Relaxed structures: Si3C

A uniaxial stress strained Si3C along [0001]. Positive strain is tensile. The atoms and the rest of the lattice relaxed, so that the only stress is the imposed one.

Si3C (R3m), -1% uniaxial strain along [0001], relaxed in PBEsol (doubtful: the k-mesh, or the interpolation on it, may be too coarse):
{"group": "R3m", "cell": {"a": 3.313, "c": 17.872}, "sites": [["C", "3a", 0, 0, 0.7504], ["Si", "3a", 0, 0, 0.2562], ["Si", "3a", 0, 0, 0.3868], ["Si", "3a", 0, 0, 0.8566]]}

Si3C (R3m), -2% uniaxial strain along [0001], relaxed in PBEsol (doubtful: the k-mesh, or the interpolation on it, may be too coarse):
{"group": "R3m", "cell": {"a": 3.334, "c": 17.692}, "sites": [["C", "3a", 0, 0, 0.2498], ["Si", "3a", 0, 0, 0.1427], ["Si", "3a", 0, 0, 0.6131], ["Si", "3a", 0, 0, 0.7444]]}

Si3C (R3m), -3% uniaxial strain along [0001], relaxed in PBEsol (doubtful: the k-mesh, or the interpolation on it, may be too coarse):
{"group": "R3m", "cell": {"a": 3.364, "c": 17.511}, "sites": [["C", "3a", 0, 0, 0.7502], ["Si", "3a", 0, 0, 0.2547], ["Si", "3a", 0, 0, 0.3869], ["Si", "3a", 0, 0, 0.8583]]}

Si3C (R3m), -3% uniaxial strain along [0001], other dimensions held, relaxed in PBEsol (doubtful: the k-mesh, or the interpolation on it, may be too coarse):
{"group": "R3m", "cell": {"a": 3.292, "c": 17.511}, "sites": [["C", "3a", 0, 0, 0.2503], ["Si", "3a", 0, 0, 0.1432], ["Si", "3a", 0, 0, 0.6129], ["Si", "3a", 0, 0, 0.7436]]}
